Relaxed structures: CaLaPd4Ge4

A uniaxial stress strained CaLaPd4Ge4 along [010]. Positive strain is tensile. Indices refer to the conventional cell of the ordered crystal (C2/m). On the tetragonal axes of the simpler crystal in which Ca and La aren't told apart, [010] is of the type <100>. The atoms and the rest of the lattice relaxed, so that the only stress is the imposed one.

CaLaPd4Ge4 (C2/m), -1.5% uniaxial strain along [010], relaxed in PBEsol (GPAW):
{"group": "C2/m", "cell": {"a": 11.009, "b": 4.271, "c": 8.66, "beta": 113.36}, "sites": [["Ca", "2c", 0, 0, 0.5], ["Ge", "4i", 0.1194, 0.5, 0.3131], ["Ge", "4i", 0.1304, 0.5, 0.8215], ["La", "2a", 0, 0, 0], ["Pd", "4i", 0.249, 0.5, 0.6221], ["Pd", "4i", 0.2499, 0, 0.8609]]}

CaLaPd4Ge4 (C2/m), +1.5% uniaxial strain along [010], relaxed in PBEsol (GPAW):
{"group": "C2/m", "cell": {"a": 10.861, "b": 4.401, "c": 8.629, "beta": 113.55}, "sites": [["Ca", "2c", 0, 0, 0.5], ["Ge", "4i", 0.1206, 0.5, 0.3134], ["Ge", "4i", 0.1329, 0.5, 0.8241], ["La", "2a", 0, 0, 0], ["Pd", "4i", 0.2462, 0, 0.858], ["Pd", "4i", 0.249, 0, 0.3765]]}

CaLaPd4Ge4 (C2/m), +3% uniaxial strain along [010], relaxed in PBEsol (GPAW):
{"group": "C2/m", "cell": {"a": 10.795, "b": 4.466, "c": 8.615, "beta": 113.62}, "sites": [["Ca", "2c", 0, 0, 0.5], ["Ge", "4i", 0.1218, 0.5, 0.3134], ["Ge", "4i", 0.1333, 0.5, 0.824], ["La", "2a", 0, 0, 0], ["Pd", "4i", 0.2444, 0, 0.8583], ["Pd", "4i", 0.2481, 0, 0.3758]]}

CaLaPd4Ge4 (C2/m), +3% uniaxial strain along [010], other dimensions held, relaxed in PBEsol (GPAW):
{"group": "C2/m", "cell": {"a": 10.931, "b": 4.466, "c": 8.647, "beta": 113.47}, "sites": [["Ca", "2c", 0, 0, 0.5], ["Ge", "4i", 0.1224, 0.5, 0.3131], ["Ge", "4i", 0.1332, 0.5, 0.8236], ["La", "2a", 0, 0, 0], ["Pd", "4i", 0.2449, 0, 0.8591], ["Pd", "4i", 0.2484, 0, 0.376]]}
